Computed properties of HfZr2NbO8 (Cm)

This crystal was derived from HfZr2TiO8 (Cm; itself made from TiO2 by substitution) by replacing Ti by Nb.

The geometry is from r2SCAN (VASP, 520 eV cutoff) under symmetry constraints. Values from the machine-learned potential SevenNet-0 follow a separate relaxation.

Computing times, on virtual CPUs of a shared server
Method | k-points | One run
r2SCAN (VASP) | 9×9×4 | not given
r2SCAN (GPAW) | 9×9×4 | 15 min on 8 CPUs
SCAN (VASP) | 9×9×4 | not given
SevenNet-0 | n/a | under 1 s on 1 CPU
One run is the wall time to compute the 12-atom cell from scratch, at fixed geometry with those k-points, plus any analysis of its bands, orbitals and charges, which differs between methods.

The density of states is a broadened average over interpolated bands, and can be 20% or more from the value at the Fermi level itself. The orbitals' densities at the program's own Fermi level add up to more than the r2SCAN density of states. Two such values in three are over 10% too low, and some by half.

Monoclinic, Cm (No. 8), with a = 11.224 Å, b = 3.988 Å, c = 8.025 Å, β = 111.3°
O 2a (0.0458, 0, 0.772), 2a (0.8031, 0, 0.901), 2a (0.4592, 0, 0.981), 2a (0.2014, 0, 0.601), 2a (0.0515, 0, 0.275), 2a (0.7886, 0, 0.395), 2a (0.4444, 0, 0.469), 2a (0.2046, 0, 0.103)
Nb 2a (0.2471, 0, 0.376)
Zr 2a (0.2526, 0, 0.877), 2a (0.9976, 0, 0.499)
Hf 2a (0.0041, 0, 0.000)

Method | Formation energy (eV/atom) | Volume per atom (Å³) | Bulk modulus (GPa) | Density of states within 0.4 eV of E_F (states/eV per atom)
r2SCAN | −3.503 | 13.95 | n/a | 0.25
SevenNet-0 | −3.166 | 14.44 | 152 | n/a

It has no band gap in r2SCAN, and the states at the Fermi level are mainly Nb d.

At 0 K, SevenNet-0 finds no imaginary vibration in a supercell of 48 atoms.